Relaxed structures: WMo3

In WMo3, every W atom was replaced by Ti, Nb or Ta. Each began in the structure of WMo3, and the atoms and the lattice relaxed within its symmetry.

WMo3 (R-3m), relaxed in PBEsol (VASP):
{"group": "R-3m", "cell": {"a": 8.871, "c": 2.72}, "sites": [["Mo", "9d", 0, 0.5, 0.5], ["W", "3b", 0, 0, 0.5]]}

NbMo3 (R-3m), relaxed in PBE (CP2K):
{"group": "R-3m", "cell": {"a": 9.019, "c": 2.77}, "sites": [["Mo", "9d", 0, 0.5, 0.5], ["Nb", "3b", 0, 0, 0.5]]}

TaMo3 (R-3m), relaxed in PBEsol (VASP):
{"group": "R-3m", "cell": {"a": 8.928, "c": 2.755}, "sites": [["Mo", "9d", 0, 0.5, 0.5], ["Ta", "3b", 0, 0, 0.5]]}

NbMo3 (R-3m), held on the lattice of WMo3, relaxed in PBEsol (VASP):
{"group": "R-3m", "cell": {"a": 8.871, "c": 2.72}, "sites": [["Mo", "9d", 0, 0.5, 0.5], ["Nb", "3b", 0, 0, 0.5]]}
